Relaxed structures: Cu2InGaO4

In Cu2InGaO4, every Cu atom was replaced by Li, Ag or Au. Each began in the structure of Cu2InGaO4, and the atoms and the lattice relaxed within its symmetry.

Cu2InGaO4 (C2/m), relaxed in r2SCAN+D3(BJ)-ATM:
{"group": "C2/m", "cell": {"a": 11.603, "b": 3.117, "c": 5.45, "beta": 98.49}, "sites": [["Cu", "4i", 0.2487, 0, 0.2185], ["Ga", "2b", 0, 0.5, 0], ["In", "2c", 0, 0, 0.5], ["O", "4i", 0.0889, 0, 0.1761], ["O", "4i", 0.0909, 0.5, 0.7206]]}

Li2InGaO4 (C2/m), relaxed in r2SCAN:
{"group": "C2/m", "cell": {"a": 9.899, "b": 3.021, "c": 5.364, "beta": 98.3}, "sites": [["Ga", "2b", 0, 0.5, 0], ["In", "2c", 0, 0, 0.5], ["Li", "4i", 0.2404, 0, 0.2177], ["O", "4i", 0.1137, 0, 0.8807], ["O", "4i", 0.1161, 0.5, 0.3371]]}

Li2InGaO4 (C2/m), relaxed in r2SCAN+D3(BJ)-ATM:
{"group": "C2/m", "cell": {"a": 9.842, "b": 3.015, "c": 5.352, "beta": 98.38}, "sites": [["Ga", "2b", 0, 0.5, 0], ["In", "2c", 0, 0, 0.5], ["Li", "4i", 0.2407, 0, 0.2179], ["O", "4i", 0.1143, 0, 0.881], ["O", "4i", 0.1167, 0.5, 0.3377]]}

Ag2InGaO4 (C2/m), relaxed in PBEsol:
{"group": "C2/m", "cell": {"a": 12.551, "b": 3.125, "c": 5.452, "beta": 97.77}, "sites": [["Ag", "4i", 0.2485, 0, 0.2363], ["Ga", "2b", 0, 0.5, 0], ["In", "2c", 0, 0, 0.5], ["O", "4i", 0.0823, 0, 0.1747], ["O", "4i", 0.0848, 0.5, 0.7166]]}

Ag2InGaO4 (C2/m), relaxed in r2SCAN+D3(BJ)-ATM:
{"group": "C2/m", "cell": {"a": 12.611, "b": 3.116, "c": 5.436, "beta": 97.67}, "sites": [["Ag", "4i", 0.2484, 0, 0.238], ["Ga", "2b", 0, 0.5, 0], ["In", "2c", 0, 0, 0.5], ["O", "4i", 0.0817, 0, 0.1743], ["O", "4i", 0.0843, 0.5, 0.7165]]}

Au2InGaO4 (C2/m), relaxed in PBEsol:
{"group": "C2/m", "cell": {"a": 12.412, "b": 3.142, "c": 5.486, "beta": 97.87}, "sites": [["Au", "4i", 0.2484, 0, 0.2372], ["Ga", "2b", 0, 0.5, 0], ["In", "2c", 0, 0, 0.5], ["O", "4i", 0.0819, 0, 0.1742], ["O", "4i", 0.0842, 0.5, 0.7164]]}

Au2InGaO4 (C2/m), relaxed in r2SCAN+D3(BJ)-ATM:
{"group": "C2/m", "cell": {"a": 12.432, "b": 3.141, "c": 5.479, "beta": 97.81}, "sites": [["Au", "4i", 0.2485, 0, 0.2383], ["Ga", "2b", 0, 0.5, 0], ["In", "2c", 0, 0, 0.5], ["O", "4i", 0.0814, 0, 0.1738], ["O", "4i", 0.0834, 0.5, 0.7163]]}
